Monoclinic Zr2Pt2S6TeSe from first principles

This crystal was modelled from ZrPtS3Te (P3m1; itself made from PtS2 by substitution) by replacing 50% of the Te by Se in an ordered pattern.

How was it computed?
The geometry is from r2SCAN+D3(BJ) (VASP, 450 eV cutoff) under symmetry constraints. Single-point runs followed with the hybrid HSE06+D3(BJ) (VASP) and BEEF-vdW (VASP). Values from rev-vdW-DF2 (VASP) follow a separate relaxation.

Computing times, on virtual CPUs of a shared AMD EPYC server
Method | k-points | One run
r2SCAN+D3(BJ) (VASP) | 8×8×8 | 5.2 min on 16 CPUs
rev-vdW-DF2 (VASP) | 8×8×8 | 6.9 min on 16 CPUs
BEEF-vdW (VASP) | 8×8×8 | 6.2 min on 8 CPUs
HSE06+D3(BJ) (VASP) | 4×4×4 | 84 min on 16 CPUs
One run is the wall time to compute the 12-atom cell from scratch, at fixed geometry with those k-points, plus any analysis of its bands, orbitals and charges, which differs between methods. Semilocal runs correct the energies, forces and stresses of HSE06+D3(BJ) (VASP) for a coarse k-mesh, and a single run's time leaves them out.

Spin-orbit coupling is left out of the properties listed below, though the crystal holds Pt and Te. The formation energy's elemental references include the S8 molecule. BEEF-vdW is a GGA with nonlocal correlation for dispersion forces, fitted with surface chemistry in mind. BEEF-vdW typically makes a semiconductor's gap 0.9 eV too narrow. The HSE06+D3(BJ) k-mesh is coarse, which can put its gap about 0.05 eV off.

Where are the atoms?
The crystal is monoclinic (Cm). Its primitive cell in fractional coordinates:
a, b, c = 3.677, 6.367, 11.956 Å; α, β, γ = 105.44°, 98.85°, 90°
S 0.4399 0.1063 0.8797
S 0.9401 0.6074 0.8803
S 0.5665 0.5666 0.1331
S 0.0668 0.0671 0.1336
S 0.1885 0.8558 0.377
S 0.6927 0.3583 0.3854
Zr 0.004 0.3372 0.0081
Zr 0.5039 0.8378 0.0078
Se 0.8008 0.8016 0.6016
Te 0.3094 0.3085 0.6188
Pt 0.7435 0.0733 0.487
Pt 0.2438 0.5802 0.4876

What does the calculation predict?
Method | Band gap (eV) | Formation energy (eV/atom) | Volume per atom (Å³)
r2SCAN+D3(BJ) | 0.37 | −1.140 | 22.20
HSE06+D3(BJ) | 0.73 | n/a | n/a
rev-vdW-DF2 | 0.10 | −1.036 | 22.03
BEEF-vdW | 0.23 | n/a | n/a

In r2SCAN+D3(BJ) the gap is indirect; the valence edge is mainly S p; the conduction edge is mainly Zr d.